Orthorhombic Lu3Ni2Ge3 from first principles

The starting structure is Materials Project mp-29779.

Method
VASP relaxed the atoms and the lattice in PBE, with PBE PAW potentials (Ni_pv, Ge_d, Lu_3), a 520 eV cutoff, Gaussian smearing of 0.1 eV and 7×7×2 k-points along the computed cell's own vectors. The spins are collinear and spin–orbit coupling is left out, so no moment has an orbital part. An atom's moment is the part within a sphere round it, so the atoms' moments needn't add up to the cell's.

Computing times, on virtual CPUs of a shared Intel Xeon server
Method | k-points | Work | Runs | Total CPU time
PBE (VASP) | 7×7×2 | 1 cell of 16 atoms, relaxed | 4 | 4.3 h
A total includes any relaxation, mostly from another method's geometry, and further runs for band edges, spin states, other properties or references, whose cells and meshes can differ.

The PBE formation energy is against the pure elements, each relaxed by the same method, and has no fitted corrections. In a test on known compounds, such values lay typically 0.05 eV per atom from measured enthalpies, and over 0.18 in one case of ten. It doesn't show whether the crystal is stable against other compounds.

Structure
The crystal is orthorhombic (Cmcm). Its 16-atom cell in extended XYZ format, in Å:
16
Lattice="2.0748 -5.0421 0 2.0748 5.0421 0 0 0 13.8251" pbc="T T T"
Ni 2.075 2.028 8.313
Ni 2.075 -2.028 5.512
Ni 2.075 -2.028 1.4
Ni 2.075 2.028 12.425
Ge 2.075 -3.806 7.435
Ge 2.075 3.806 6.39
Ge 2.075 3.423 10.369
Ge 2.075 -3.423 3.456
Ge 2.075 -3.806 13.302
Ge 2.075 3.806 0.523
Lu 2.075 -0.875 8.424
Lu 2.075 0.875 5.401
Lu 2.075 0.875 1.512
Lu 2.075 -0.875 12.313
Lu 2.075 3.675 3.456
Lu 2.075 -3.675 10.369

Spin moments in μB, in the same order of atoms:
PBE: 0.00 0.00 0.00 0.00 0.00 0.00 0.00 0.00 0.00 0.00 0.00 0.00 0.00 0.00 0.00 0.00

Results
Property | Method and value
Net spin moment of the 16-atom cell | PBE gives 0.00 μB
Formation energy | PBE gives −0.816 eV/atom
Volume | PBE gives 18.08 Å³ per atom

In PBE the state given has no atom with a moment of 0.1 μB or more, and no gap or one of under 0.1 eV. Its spins started with sizes of 1.5 μB on Ni. The crystal was first relaxed from a start with parallel spins, and two other patterns of signs were then tried at that geometry. Both ended with much the same moments as the first. An order that wasn't tried may lie lower. The relaxation kept the symmetry of the atoms and their starting spins. Any distortions of under 0.02 Å were then averaged out.